Au3NbS2Te2 (Cmm2)

Au3NbS2Te2 was built from Cu3NbS2Te2 (Cmm2; itself made from Cu3AsS4 by substitution) by replacing Cu by Au.

How was it computed?
We optimised the atoms and lattice with plane-wave PBEsol in GPAW, keeping the symmetry. We then ran r2SCAN+rVV10 (VASP) on the result. For comparison we relaxed it with the machine-learned potential PET-OMat-S and PBE (VASP).

Computing times, on virtual CPUs of a shared server
Method | k-points | One run
PBEsol (GPAW) | 6×6×6 | 95 s on 4 CPUs
PBE (VASP) | 6×6×6 | not given
r2SCAN+rVV10 (VASP) | 6×6×6 | not given
PET-OMat-S | n/a | under 1 s on 1 CPU
One run is the wall time to compute the 8-atom cell from scratch, at fixed geometry with those k-points, plus any analysis of its bands, orbitals and charges, which differs between methods.

A machine-learned potential finds that this structure, once disturbed, distorts and gains at least 67 meV per atom. The density of states is a broadened average over interpolated bands, and can be 20% or more from the value at the Fermi level itself. The formation energy's elemental references include the S8 molecule.

What does the calculation predict?
Formation energy (eV/atom): PBEsol gives −0.080, PET-OMat-S gives −0.145, PBE gives −0.103
Volume per atom (Å³): PBEsol gives 25.14, PET-OMat-S gives 26.80, PBE gives 26.72
Density of states at E_F (states/eV per atom): PBEsol gives 0.28, r2SCAN+rVV10 gives 0.20, PBE gives 0.28

It has no band gap in PBEsol.

What is known of its stability?
At 0 K, PET-OMat-S finds a vibration that is very soft or unstable.

Where are the atoms?
data_Au3NbS2Te2
_symmetry_space_group_name_H-M 'Cmm2'
_symmetry_Int_Tables_number 35
_cell_length_a 7.836
_cell_length_b 8.713
_cell_length_c 5.89
_cell_angle_alpha 90
_cell_angle_beta 90
_cell_angle_gamma 90
loop_
_atom_site_label
_atom_site_fract_x
_atom_site_fract_y
_atom_site_fract_z
S1 0.2564 0 0.2656
Au1 0.25 0.25 0.4378
Au2 0 0.5 0.9811
Nb1 0 0 0.0636
Te1 0 0.23 0.7742